Relaxed structures from a DFT study of Si on O's site in HfZrO4 (Cmmm)

They can include metastable forms and reference structures, such as a clean host or a free molecule. Learned potentials proposed many of the starting structures, and made any amorphous part.

A periodic cell (Hf24O95SiZr24, charge -2), relaxed in r2SCAN:
144
Lattice="-13.71 0 0 -6.855 -6.8707 9.7154 -6.855 6.8707 9.7154" pbc="T T T"
Zr -10.179 -0.004 1.633
Zr -3.476 -0.006 1.658
Hf -13.7 -0.02 3.227
O -11.635 -0.026 3.258
Hf -6.856 0.003 3.267
O -4.782 -0.019 3.269
O -15.822 0.065 3.267
O -8.883 0.017 3.372
Zr -13.672 -3.43 4.849
O -3.442 2.105 4.831
Zr -6.809 -3.44 4.865
O -17.13 -2.108 4.857
O -10.282 -2.124 4.88
O -13.732 -1.319 4.871
O -6.827 -1.324 4.881
Zr -17.131 0.002 4.872
Zr -10.309 -0.017 4.855
O -13.679 1.316 4.851
O -6.799 1.341 4.874
O -10.319 2.115 4.851
Zr -13.645 3.422 4.855
Zr -6.82 3.448 4.883
O -15.009 3.304 6.394
Hf -17.119 -3.42 6.489
O -15.038 -3.431 6.463
O -12.353 -3.424 6.491
Hf -10.265 -3.438 6.477
O -8.188 -3.412 6.479
O -5.49 -3.428 6.515
O -15.794 0.031 6.492
Hf -13.714 0.025 6.479
O -11.641 -0.002 6.502
O -8.941 0.003 6.486
Hf -6.864 0.025 6.49
O -4.777 0.017 6.499
Hf -17.095 3.406 6.478
Hf -10.275 3.417 6.475
O -8.196 3.376 6.457
O -12.357 3.45 6.501
O -5.487 3.534 6.523
O -16.682 4.727 7.922
O -7.245 5.56 7.991
O -13.691 -5.539 8.072
O -6.92 -5.503 8.087
O -10.285 -4.762 8.105
O -17.087 -4.74 8.084
Zr -13.714 -3.424 8.095
Zr -6.855 -3.382 8.099
O -17.128 -2.09 8.104
O -10.274 -2.114 8.106
O -13.717 -1.316 8.097
O -6.858 -1.287 8.121
Zr -10.28 0.004 8.095
Zr -17.146 0.065 8.111
O -13.712 1.333 8.106
O -6.894 1.359 8.07
O -10.296 2.111 8.105
O -17.171 2.154 8.119
Zr -13.791 3.458 8.094
Zr -6.871 3.527 8.119
O -10.301 4.754 8.084
O -13.729 5.566 8.088
O -11.638 -6.854 9.707
Hf -13.676 -6.844 9.719
O -15.707 -6.727 9.732
Hf -7.089 -6.714 9.726
O -19.215 -3.438 9.715
Hf -17.134 -3.432 9.718
O -15.045 -3.433 9.722
O -12.364 -3.43 9.717
Hf -10.287 -3.439 9.717
O -8.202 -3.438 9.719
O -18.495 0.018 9.718
O -15.789 0.019 9.715
Hf -13.711 0.014 9.718
O -11.632 -0.008 9.715
O -8.938 0.011 9.713
Hf -6.857 0.102 9.714
O -19.267 3.199 9.747
O -15.064 3.426 9.728
O -12.399 3.45 9.711
Hf -10.323 3.448 9.715
O -8.237 3.434 9.716
Hf -17.186 3.672 9.716
Si -18.605 5.943 9.651
O -9.07 6.832 9.727
O -10.291 -4.761 11.332
O -17.11 -4.743 11.347
Zr -20.564 -3.385 11.337
Zr -13.705 -3.424 11.349
O -17.122 -2.093 11.33
O -10.274 -2.113 11.327
O -20.564 -1.294 11.308
O -13.717 -1.316 11.338
Zr -10.276 0.005 11.333
Zr -17.144 0.063 11.322
O -13.707 1.332 11.331
O -17.159 2.148 11.318
O -10.296 2.114 11.329
Zr -20.612 3.488 11.337
Zr -13.766 3.453 11.339
O -10.308 4.755 11.348
O -13.715 5.564 11.345
O -20.616 -5.51 11.357
O -13.673 -5.537 11.362
O -20.622 1.342 11.37
O -20.901 5.544 11.425
O -16.749 4.734 11.508
O -19.195 -3.428 12.918
Hf -17.114 -3.425 12.944
O -22.65 -0.002 12.942
Hf -20.575 0.007 12.945
O -18.487 0.013 12.931
O -15.792 0.027 12.943
O -11.641 -0.001 12.923
O -12.359 3.449 12.945
O -19.207 3.518 12.919
O -21.893 -3.412 12.957
O -15.035 -3.432 12.976
O -12.351 -3.417 12.954
Hf -10.262 -3.433 12.957
Hf -13.715 0.022 12.959
O -15.015 3.331 13.025
O -21.918 3.375 12.998
Hf -17.106 3.399 12.953
Hf -10.284 3.421 12.962
O -17.127 -2.112 14.579
O -10.279 -2.122 14.556
O -20.526 -1.332 14.557
O -13.724 -1.313 14.57
Zr -17.131 -0.001 14.559
Zr -10.317 -0.013 14.571
O -20.499 1.335 14.556
O -13.685 1.325 14.579
O -17.157 2.104 14.602
O -10.321 2.12 14.583
O -22.576 0.02 16.026
Hf -20.544 0.004 16.164
O -18.481 -0.022 16.174
Hf -13.682 -0.002 16.213
O -11.623 -0.008 16.171
O -15.817 0.084 16.15
Zr -23.803 0.009 17.782
Zr -17.147 -0.01 17.771

A periodic cell (Hf12O47SiZr12), relaxed in r2SCAN:
72
Lattice="6.855 -6.8707 0 -6.855 -6.8707 0 0 0 -9.7154" pbc="T T T"
O 1.414 -10.912 -9.697
Hf -3.432 -10.291 -9.714
Hf -0.007 -6.962 -9.714
O 2.033 -6.811 -9.71
Si -4.994 -5.775 -9.688
O 1.359 -3.452 -9.713
O 3.351 -8.979 -8.178
O -0.286 -12.432 -8.055
O -3.453 -8.94 -8.111
O 0.054 -8.249 -8.091
Zr 3.351 -6.858 -8.069
O -0.037 -5.589 -8.098
O 3.441 -4.722 -8.082
Zr 0.026 -3.504 -8.072
O -0.001 -1.372 -8.088
Zr -0.105 -10.388 -8.037
Zr -3.294 -6.815 -8.05
O -3.072 -4.681 -7.947
O 1.356 -10.37 -6.522
Hf -3.435 -10.246 -6.467
Hf 3.462 -10.213 -6.484
Hf -6.829 -6.878 -6.494
Hf 0.014 -6.889 -6.454
O 4.752 -6.928 -6.496
O -4.779 -6.83 -6.455
O 1.366 -3.45 -6.487
O -1.34 -10.265 -6.433
O -2.037 -6.841 -6.379
O 2.074 -6.838 -6.45
O -1.3 -3.334 -6.448
O -0.046 -12.422 -4.861
Zr 0.092 -10.327 -4.858
O -3.456 -8.939 -4.856
O 3.409 -8.915 -4.861
O 0.057 -8.224 -4.857
Zr -3.466 -6.779 -4.853
Zr 3.489 -6.811 -4.858
O 0.029 -5.548 -4.854
O -3.427 -4.675 -4.858
O 3.453 -4.71 -4.856
Zr 0.013 -3.418 -4.858
O 0.022 -1.312 -4.864
O -1.335 -10.264 -3.273
Hf 0.003 -6.896 -3.257
O -2.044 -6.845 -3.312
O 2.069 -6.839 -3.271
O -1.296 -3.326 -3.266
O 1.358 -10.372 -3.193
Hf -3.432 -10.241 -3.245
Hf 3.465 -10.211 -3.237
Hf -6.843 -6.879 -3.24
O 4.745 -6.934 -3.217
O -4.788 -6.82 -3.249
O 1.369 -3.45 -3.234
O -3.064 -4.679 -1.777
O -0.291 -12.438 -1.67
Zr -0.096 -10.396 -1.672
Zr -3.326 -6.805 -1.653
O -3.462 -8.939 -1.6
O 0.065 -8.252 -1.62
Zr 3.331 -6.856 -1.644
O -0.025 -5.591 -1.616
O 3.434 -4.722 -1.632
Zr 0.035 -3.51 -1.646
O 0.014 -1.374 -1.638
O 3.338 -8.982 -1.538
O -1.327 -10.226 -0.002
Hf 6.576 -7.103 -0.014
O -2.059 -6.999 -0.003
O 4.623 -6.831 -0.006
Hf -3.278 -3.565 -0.006
O -1.277 -3.376 -0.005

A periodic cell (Hf12O47SiZr12), relaxed in r2SCAN:
72
Lattice="6.855 -6.8707 0 -6.855 -6.8707 0 0 0 -9.7154" pbc="T T T"
O 2.104 -6.822 -9.678
O 1.291 -3.492 -9.69
Si -4.655 -7.888 -9.209
O 3.478 -4.683 -8.172
O -0.056 -12.411 -8.138
Zr -0.041 -10.293 -8.114
O 3.405 -8.921 -8.087
O -0.033 -8.175 -8.101
Zr 3.492 -6.78 -8.079
O -3.389 -4.639 -8.089
Zr -0.092 -3.473 -8.079
O 0.05 -1.359 -8.074
O -3.757 -8.848 -8.013
Zr -2.883 -6.541 -8.012
O -0.197 -5.59 -8.028
O 1.319 -10.285 -6.511
O -1.385 -10.235 -6.502
O 2.133 -6.858 -6.49
O 4.835 -6.875 -6.489
Hf -6.715 -6.844 -6.5
O -4.681 -6.742 -6.488
O 1.294 -3.521 -6.5
Hf 3.377 -3.433 -6.519
Hf 3.388 -10.2 -6.44
Hf 0.097 -6.923 -6.413
O -1.386 -3.402 -6.443
O -1.966 -6.993 -6.252
O 3.425 -4.782 -4.967
O 0.026 -12.417 -4.887
Zr -0.013 -10.314 -4.872
O -3.5 -9.012 -4.882
Zr 3.506 -6.885 -4.861
O 0.033 -5.545 -4.859
O -3.456 -4.747 -4.88
Zr -0.004 -3.436 -4.853
O 0.038 -1.31 -4.876
O 3.414 -8.973 -4.808
O 0.069 -8.214 -4.806
Zr -3.474 -6.907 -4.802
O -1.331 -10.432 -3.285
Hf -6.844 -6.866 -3.261
O 2.088 -6.833 -3.288
Hf 3.416 -3.518 -3.316
O 1.324 -10.321 -3.243
O -4.803 -6.891 -3.197
O -2.081 -6.831 -3.204
Hf -0.048 -6.832 -3.234
O 4.771 -6.794 -3.22
Hf -3.452 -3.539 -3.215
O -1.369 -3.488 -3.246
O 1.333 -3.418 -3.232
O -3.155 -9.031 -1.891
O 3.387 -8.969 -1.662
Zr 3.334 -6.855 -1.66
O -0.127 -1.321 -1.676
O 0.055 -12.41 -1.587
Zr -0.027 -10.268 -1.649
O 0.045 -8.178 -1.62
O 0.087 -5.529 -1.633
O -3.509 -4.76 -1.557
O 3.366 -4.751 -1.622
Zr -0.039 -3.419 -1.624
Zr -3.458 -6.99 -1.515
Hf -3.461 -10.167 -0.145
Hf 6.696 -6.825 -0.051
O -1.931 -6.679 -0.095
O 1.308 -10.27 -0.003
O -1.388 -10.214 -0.01
Hf 3.381 -10.208 -0.028
O 4.712 -6.947 -0.035
Hf 0.08 -6.85 -0.017
O -1.386 -3.413 -0.012

A periodic cell (Hf12O47SiZr12, charge +2), relaxed in r2SCAN:
72
Lattice="6.855 -6.8707 0 -6.855 -6.8707 0 0 0 -9.7154" pbc="T T T"
O -1.375 -10.392 -9.702
O 1.327 -10.323 -9.703
O 2.053 -6.933 -9.7
Si -4.877 -5.794 -8.97
O 0.433 -12.454 -8.191
O -3.654 -4.82 -8.223
O -0.048 -1.326 -8.164
Zr -0.07 -10.203 -8.09
O -3.391 -9.107 -8.086
O 3.446 -9.004 -8.104
O -0.172 -8.167 -8.055
Zr 3.415 -6.895 -8.081
O -0.045 -5.571 -8.096
O 3.364 -4.818 -8.102
Zr -0.02 -3.461 -8.111
Zr -2.992 -7.176 -7.949
O -1.37 -10.421 -6.497
O 1.313 -10.272 -6.513
Hf 3.384 -10.306 -6.471
O -4.702 -6.985 -6.47
O 2.113 -6.895 -6.471
O 4.834 -6.832 -6.533
O -1.394 -3.513 -6.514
O 1.312 -3.462 -6.49
Hf 0.094 -0.109 -6.472
Hf 0.073 -6.821 -6.412
Hf 3.383 -3.552 -6.439
O -1.987 -6.768 -6.231
O 0.029 -12.459 -4.91
Zr -0.019 -10.334 -4.865
O -3.434 -9.01 -4.893
O 3.43 -9.003 -4.911
O 0 -8.226 -4.871
Zr 3.502 -6.886 -4.871
O -3.501 -4.757 -4.872
Zr -0.044 -3.481 -4.866
O -0.014 -1.355 -4.892
Zr -3.496 -6.867 -4.814
O 0.041 -5.562 -4.798
O 3.41 -4.787 -4.809
O -1.375 -10.279 -3.254
Hf 3.397 -10.326 -3.272
O 2.058 -6.919 -3.304
Hf 6.835 -6.863 -3.291
O 1.319 -3.424 -3.263
O 1.315 -10.35 -3.236
Hf -3.459 -10.245 -3.242
Hf -0.045 -6.954 -3.239
O -4.817 -6.864 -3.199
O -2.128 -6.888 -3.163
O 4.747 -6.923 -3.226
O -1.368 -3.439 -3.25
O -0.17 -12.447 -1.684
O 3.388 -8.951 -1.673
Zr 3.294 -6.835 -1.681
O 3.38 -4.759 -1.659
Zr -0.002 -3.507 -1.656
O 0.044 -1.358 -1.653
Zr -0.049 -10.357 -1.633
O -3.508 -8.967 -1.558
O -0.012 -8.23 -1.598
Zr -3.461 -6.842 -1.589
O 0.027 -5.586 -1.634
O -3.369 -4.722 -1.635
Hf 3.443 -10.179 -0.089
Hf 6.631 -7 -0.142
O -2.074 -6.891 -0.031
Hf 0.012 -6.868 -0.022
O 4.694 -6.837 -0.038
O 1.316 -3.484 -0.007
Hf 3.384 -3.518 -0.017
O -1.367 -3.426 -0.021

A periodic cell (Hf12O47SiZr12, charge +4), relaxed in r2SCAN:
72
Lattice="6.855 -6.8707 0 -6.855 -6.8707 0 0 0 -9.7154" pbc="T T T"
Hf 6.668 -6.999 -9.714
O -2.101 -6.914 -9.713
Si -4.762 -5.2 -9.709
O 1.358 -3.489 -9.714
Hf 3.407 -3.451 -9.714
O -3.636 -4.795 -8.392
O 0.06 -12.433 -8.183
O -3.467 -8.975 -8.103
O -0.003 -8.22 -8.097
Zr 3.373 -6.798 -8.051
O 0.005 -5.582 -8.098
O 3.427 -4.74 -8.093
Zr 0.066 -3.485 -8.066
O 0.084 -1.345 -8.103
Zr -0.132 -10.299 -8.042
O 3.407 -8.945 -8.006
Zr -3.204 -6.982 -7.976
O -1.384 -10.332 -6.455
O 1.315 -10.343 -6.508
Hf -6.813 -6.881 -6.483
O 4.815 -6.852 -6.515
O -4.717 -6.836 -6.545
O -1.405 -3.509 -6.536
Hf 3.369 -10.309 -6.446
Hf 0.078 -6.885 -6.446
O 2.122 -6.868 -6.43
O -2.041 -6.845 -6.413
O 1.316 -3.458 -6.433
Hf 3.374 -3.447 -6.439
O 0.057 -12.443 -4.858
Zr 0.012 -10.331 -4.858
O -3.452 -8.973 -4.857
O 3.419 -9.03 -4.859
O 0.027 -8.22 -4.856
Zr -3.52 -6.868 -4.86
Zr 3.547 -6.859 -4.858
O 0.014 -5.561 -4.857
O -3.468 -4.764 -4.857
O 3.431 -4.768 -4.857
Zr -0.114 -3.459 -4.858
O 0.015 -1.327 -4.859
O -1.383 -10.33 -3.26
Hf 3.369 -10.304 -3.273
Hf 0.076 -6.885 -3.268
O 2.12 -6.869 -3.286
O -2.046 -6.841 -3.296
O 1.316 -3.459 -3.283
Hf 3.374 -3.447 -3.276
O 1.316 -10.345 -3.207
Hf -6.815 -6.878 -3.231
O 4.814 -6.854 -3.201
O -4.717 -6.832 -3.17
O -1.404 -3.505 -3.178
Zr -0.132 -10.3 -1.673
O 3.406 -8.945 -1.709
Zr -3.211 -6.982 -1.73
Zr 3.371 -6.797 -1.664
O -3.47 -8.975 -1.611
O -0.004 -8.219 -1.618
O 0.007 -5.582 -1.617
O 3.426 -4.74 -1.621
Zr 0.068 -3.484 -1.649
O 0.09 -1.343 -1.611
O 0.045 -12.434 -1.538
O -3.637 -4.794 -1.314
O 1.389 -10.525 0.001
O -1.368 -10.286 0
Hf 3.652 -9.899 -0.001
O 4.703 -7.025 0
Hf 0.03 -6.888 0.001
O 2.085 -6.916 0
O -1.296 -3.368 -0.001

A periodic cell (Hf12O47SiZr12, charge +1, atomic moments summing to 0.6 μB), relaxed in r2SCAN:
72
Lattice="6.855 -6.8707 0 -6.855 -6.8707 0 0 0 -9.7154" pbc="T T T"
O 4.753 -6.856 -9.694
O -1.302 -3.519 -9.712
O 1.351 -3.476 -9.708
Hf 3.418 -3.492 -9.693
Hf -3.32 -3.534 -9.57
Hf -0.144 -0.225 -9.619
Zr -3.569 -6.683 -8.314
O -3.469 -8.972 -8.171
O 0.066 -8.267 -8.153
O -0.099 -12.478 -8.08
Zr -0.042 -10.386 -8.09
O 3.384 -8.985 -8.106
Zr 3.333 -6.864 -8.061
O 0.044 -5.611 -8.091
O 3.434 -4.768 -8.073
O 0.06 -1.403 -8.06
Zr 0.039 -3.541 -8.049
O -3.094 -4.704 -7.843
O -2.078 -6.938 -6.564
O 1.365 -10.353 -6.511
O -1.324 -10.306 -6.482
Hf -3.416 -10.192 -6.52
Hf -0.049 -6.977 -6.501
O 4.784 -6.945 -6.502
O -4.798 -6.833 -6.537
O 1.368 -3.459 -6.46
Hf 3.461 -10.23 -6.41
O 2.094 -6.93 -6.431
O -1.292 -3.331 -6.434
Hf 0.015 -0.022 -6.444
Zr -3.411 -6.84 -5.004
Zr 0.06 -10.345 -4.883
O 0.024 -8.239 -4.854
Zr 3.526 -6.852 -4.858
O 0.057 -5.575 -4.93
O 3.452 -4.771 -4.925
O 0.048 -12.46 -4.832
O -3.398 -8.997 -4.84
O 3.464 -8.957 -4.76
O -3.451 -4.736 -4.842
Zr 0.003 -3.474 -4.849
O 0.049 -1.349 -4.817
O -1.975 -6.793 -3.42
O -1.332 -10.427 -3.26
O -4.679 -6.991 -3.275
O 2.143 -6.885 -3.25
Hf 0.099 -6.84 -3.315
Hf 3.42 -3.557 -3.29
O 1.329 -10.265 -3.224
Hf 3.426 -10.294 -3.21
Hf -6.715 -6.948 -3.241
O 4.868 -6.827 -3.19
O -1.345 -3.523 -3.208
O 1.362 -3.481 -3.232
Zr -3.119 -7.129 -1.796
Zr -0.086 -10.223 -1.673
O -3.355 -9.096 -1.653
O -0.047 -8.198 -1.663
O -3.698 -4.874 -1.702
Zr 3.456 -6.939 -1.625
O 0.02 -5.588 -1.64
O 3.424 -4.817 -1.626
Zr 0.036 -3.499 -1.619
O -0.019 -1.365 -1.603
O 0.42 -12.439 -1.487
O 3.479 -9.048 -1.549
Si -4.892 -5.509 -0.547
O 1.369 -10.562 -0.069
O -2.037 -6.919 -0.053
O -1.335 -10.354 -0.024
Hf 0.023 -6.896 0
O 2.083 -6.892 -0.025

A periodic cell (Hf12O47SiZr12, charge +1, atomic moments summing to 0.6 μB), relaxed in r2SCAN:
72
Lattice="6.855 -6.8707 0 -6.855 -6.8707 0 0 0 -9.7154" pbc="T T T"
O 1.402 -10.797 -9.703
O -1.331 -10.295 -9.706
O 2.015 -6.829 -9.707
Hf -3.292 -3.539 -9.712
O 1.344 -3.455 -9.7
Hf 3.409 -3.417 -9.712
Si -5.184 -5.695 -9.391
O 0.243 -12.493 -8.273
O 3.358 -8.98 -8.16
Zr -0.093 -10.276 -8.053
O -3.375 -8.949 -8.088
O 0.013 -8.239 -8.087
Zr 3.371 -6.86 -8.093
O -0.081 -5.606 -8.093
O 3.424 -4.739 -8.092
Zr -0.019 -3.52 -8.074
O -0.027 -1.389 -8.119
Zr -3.189 -6.824 -7.992
O -2.997 -4.668 -7.943
O -1.325 -10.372 -6.476
O 1.363 -10.351 -6.536
Hf -3.442 -10.276 -6.47
Hf 3.471 -10.226 -6.465
O 2.084 -6.856 -6.463
O -4.735 -6.839 -6.486
O 4.806 -6.848 -6.54
O 1.357 -3.484 -6.508
Hf 0.063 -0.079 -6.511
Hf 0.038 -6.87 -6.423
O -1.295 -3.319 -6.423
O -2.023 -6.862 -6.31
O -0.022 -12.447 -4.923
Zr 0.104 -10.351 -4.867
O -3.462 -8.951 -4.86
O 3.436 -8.92 -4.855
O 0.022 -8.248 -4.865
Zr 3.476 -6.814 -4.867
O -3.436 -4.694 -4.85
O 3.447 -4.725 -4.853
Zr 0.027 -3.454 -4.854
O 0.064 -1.327 -4.902
Zr -3.473 -6.801 -4.793
O 0.006 -5.576 -4.825
O -1.328 -10.309 -3.286
O 2.041 -6.87 -3.286
Hf 6.821 -6.86 -3.296
O -1.303 -3.396 -3.262
O 1.351 -10.382 -3.201
Hf -3.421 -10.242 -3.235
Hf 3.465 -10.226 -3.226
Hf -0.066 -6.956 -3.24
O -2.126 -6.894 -3.184
O 4.729 -6.915 -3.228
O -4.834 -6.778 -3.216
O 1.379 -3.479 -3.249
O 0.027 -1.425 -1.764
O -0.257 -12.489 -1.663
Zr -0.098 -10.423 -1.673
Zr 3.289 -6.852 -1.654
O -3.191 -4.703 -1.728
Zr 0.06 -3.559 -1.664
O -3.477 -8.953 -1.595
O 0.039 -8.282 -1.598
O -0.017 -5.621 -1.623
O 3.423 -4.731 -1.626
O 3.364 -8.975 -1.55
Zr -3.53 -6.783 -1.547
Hf -0.29 -0.369 -0.144
O -2.098 -6.948 -0.016
Hf -0.026 -6.945 -0.018
O 4.643 -6.834 -0.018
O -1.278 -3.34 -0.048

A periodic cell (Hf12O47SiZr12, charge +3, atomic moments summing to 0.6 μB), relaxed in r2SCAN:
72
Lattice="6.855 -6.8707 0 -6.855 -6.8707 0 0 0 -9.7154" pbc="T T T"
Hf 3.417 -10.203 -9.656
O 4.761 -6.798 -9.688
Hf 3.389 -3.564 -9.678
O -1.37 -3.445 -9.696
Hf 6.717 -6.974 -9.589
O -1.949 -6.85 -9.551
Hf 0.104 -6.802 -9.648
O -3.499 -8.965 -8.175
Zr -3.466 -6.844 -8.161
O 0.026 -12.435 -8.089
Zr -0.008 -10.305 -8.09
O 3.428 -8.969 -8.054
O 0.044 -8.198 -8.101
O 0.08 -5.556 -8.053
O -3.5 -4.753 -8.138
Zr 0.002 -3.472 -8.067
O 0.059 -1.333 -8.067
Zr 3.375 -6.858 -8.033
O 3.4 -4.763 -8.025
O -1.36 -10.254 -6.47
O 1.327 -10.334 -6.468
Hf -3.449 -10.215 -6.472
O -4.771 -6.867 -6.478
O -2.139 -6.868 -6.502
Hf -0.041 -6.935 -6.478
O 4.803 -6.886 -6.484
Hf -3.455 -3.471 -6.465
O -1.365 -3.473 -6.471
O 1.334 -3.389 -6.462
Hf 0.038 -13.693 -6.446
O 2.088 -6.913 -6.437
O 3.446 -8.991 -4.86
Zr -3.462 -6.853 -4.878
Zr 3.475 -6.878 -4.888
O 0.093 -5.54 -4.917
O 3.422 -4.774 -4.917
Zr -0.018 -3.46 -4.862
O 0.081 -12.441 -4.797
Zr -0.01 -10.301 -4.845
O -3.466 -8.969 -4.774
O 0.029 -8.195 -4.844
O -3.513 -4.756 -4.826
O 0.076 -1.325 -4.833
O -1.928 -6.749 -3.483
Hf 3.4 -10.259 -3.269
Hf 0.142 -6.781 -3.329
Hf 3.384 -3.576 -3.273
Hf -0.016 -0.098 -3.271
O -1.366 -10.393 -3.224
O 1.317 -10.177 -3.195
O 2.154 -6.91 -3.232
O 4.842 -6.838 -3.217
O -1.375 -3.464 -3.225
O 1.319 -3.473 -3.22
O -4.654 -6.805 -2.901
Zr -2.586 -7.357 -1.699
O 0.399 -12.395 -1.601
Zr -0.054 -10.192 -1.613
O -3.371 -9.131 -1.615
O 3.5 -8.996 -1.619
O -0.369 -8.107 -1.638
Zr 3.463 -6.905 -1.62
O -0.012 -5.564 -1.621
O -3.687 -4.779 -1.569
O 3.389 -4.831 -1.617
Zr -0.025 -3.448 -1.607
O -0.004 -1.298 -1.564
Si -4.807 -6.018 -1.334
O -1.364 -10.395 0.001
O 1.319 -10.192 -0.028
O 2.123 -6.94 -0.017
O 1.322 -3.493 -0.001

A periodic cell (Hf12O47SiZr12, charge +3, atomic moments summing to 0.6 μB), relaxed in r2SCAN:
72
Lattice="6.855 -6.8707 0 -6.855 -6.8707 0 0 0 -9.7154" pbc="T T T"
O 1.388 -10.732 -9.709
Hf -3.451 -10.257 -9.71
O -1.344 -10.297 -9.712
O -2.137 -6.967 -9.709
Hf -0.048 -6.956 -9.709
O 4.641 -6.892 -9.712
O 1.996 -6.849 -9.71
Si -5.569 -5.638 -9.709
Hf -3.302 -3.351 -9.71
O 1.324 -3.406 -9.708
O -1.25 -2.99 -9.711
Hf -0.43 -0.807 -9.704
O 0.175 -12.557 -8.359
O 3.337 -8.955 -8.098
O -3.445 -8.949 -8.082
O 0.028 -8.269 -8.086
Zr 3.301 -6.815 -8.069
O -0.067 -5.63 -8.111
O -3.248 -4.703 -8.108
O 3.378 -4.726 -8.105
Zr -0.104 -10.293 -8.041
Zr -3.358 -6.837 -8.042
Zr 0.067 -3.582 -8.019
O 0.025 -1.473 -7.891
O -1.343 -10.402 -6.473
O 1.331 -10.396 -6.512
Hf 3.435 -10.288 -6.477
Hf -6.836 -6.887 -6.462
O -2.086 -6.876 -6.467
O -4.769 -6.803 -6.497
O 4.788 -6.814 -6.544
O -1.341 -3.468 -6.469
Hf 3.407 -3.424 -6.457
Hf 0.007 -6.908 -6.43
O 2.067 -6.857 -6.415
O 1.345 -3.518 -6.438
O -0.008 -12.445 -4.853
Zr 0.068 -10.365 -4.852
O -3.44 -8.965 -4.852
O 3.46 -8.962 -4.852
O -0.027 -8.249 -4.851
Zr -3.468 -6.841 -4.856
Zr 3.525 -6.845 -4.852
O -0.04 -5.586 -4.855
O -3.447 -4.737 -4.852
O 3.455 -4.746 -4.854
Zr -0.057 -3.441 -4.85
O 0.021 -1.305 -4.85
Hf 0.009 -6.902 -3.276
O 2.067 -6.857 -3.291
O 1.348 -3.521 -3.268
O -1.342 -10.408 -3.228
O 1.333 -10.391 -3.194
Hf 3.437 -10.286 -3.23
Hf -6.836 -6.88 -3.233
O -2.084 -6.874 -3.241
O -4.765 -6.806 -3.209
O 4.791 -6.811 -3.159
O -1.341 -3.467 -3.23
Hf 3.41 -3.424 -3.247
O 0.025 -1.47 -1.809
Zr -0.099 -10.287 -1.664
Zr -3.355 -6.836 -1.67
Zr 0.074 -3.581 -1.686
O -3.445 -8.95 -1.624
O 3.337 -8.955 -1.607
O 0.03 -8.264 -1.62
Zr 3.298 -6.814 -1.636
O -0.067 -5.629 -1.591
O -3.257 -4.707 -1.596
O 3.373 -4.725 -1.599
O 0.18 -12.552 -1.35
